Crystal record: La2Ni4ZnAl3 (P-4m2)

This crystal was modelled from La2Ni4ZnGa3 (P-4m2) by replacing Ga by Al.

Structure relaxed by r2SCAN in the program VASP. Relaxed separately: PBEsol (GPAW) and the machine-learned potential MACE-MPA-0.

Computing times, on virtual CPUs of a shared Intel Xeon server
Method | k-points | One run
r2SCAN (VASP) | 7×7×3 | not given
PBEsol (GPAW) | 7×7×3 | 22 min on 2 CPUs
MVS (VASP) | 7×7×3 | not given
SCAN (VASP) | 7×7×3 | not given
MACE-MPA-0 | n/a | under 1 s on 1 CPU
PBEsol+DMFT (w2dynamics) | 8×8×4 | not given
One run is the wall time to compute the 10-atom cell from scratch, at fixed geometry with those k-points, plus any analysis of its bands, orbitals and charges, which differs between methods. DMFT's k-points and times are for primitive cells, which can have fewer atoms, and one run covers its bands and all the iterations of its loop.

A machine-learned potential finds that this structure, once disturbed, distorts and gains at least 13 meV per atom. The properties listed below are for a state with no moment on Ni. The density of states is a broadened average over interpolated bands, and can be 20% or more from the value at the Fermi level itself.

Property | Method and value
Formation energy (eV/atom) | r2SCAN gives −0.473, PBEsol gives −0.455, MACE-MPA-0 gives −0.483
Volume per atom (Å³) | r2SCAN gives 17.51, PBEsol gives 17.14, MACE-MPA-0 gives 17.78
Density of states at E_F (states/eV per atom) | r2SCAN gives 0.77, PBEsol gives 0.79

It has no band gap in r2SCAN. Dynamical mean-field theory (PBEsol+DMFT in w2dynamics; U = 8.5 eV and J = 0.93 eV on Ni d; no 4f states) describes the paramagnet at 600 K. Such results depend on U and J. The paramagnet is a Fermi liquid. It has a mass enhancement of 1.1 and no large unscreened d moment.

At 0 K, MACE-MPA-0 finds it unstable against strain.

data_La2Ni4ZnAl3
_symmetry_space_group_name_H-M 'P-4m2'
_symmetry_Int_Tables_number 115
_cell_length_a 4.231
_cell_length_b 4.231
_cell_length_c 9.78
_cell_angle_alpha 90
_cell_angle_beta 90
_cell_angle_gamma 90
loop_
_atom_site_label
_atom_site_fract_x
_atom_site_fract_y
_atom_site_fract_z
Ni1 0 0 0
Ni2 0.5 0.5 0
Ni3 0.5 0 0.3673
Zn1 0.5 0.5 0.5
Al1 0 0 0.5
Al2 0.5 0 0.1136
La1 0 0.5 0.2442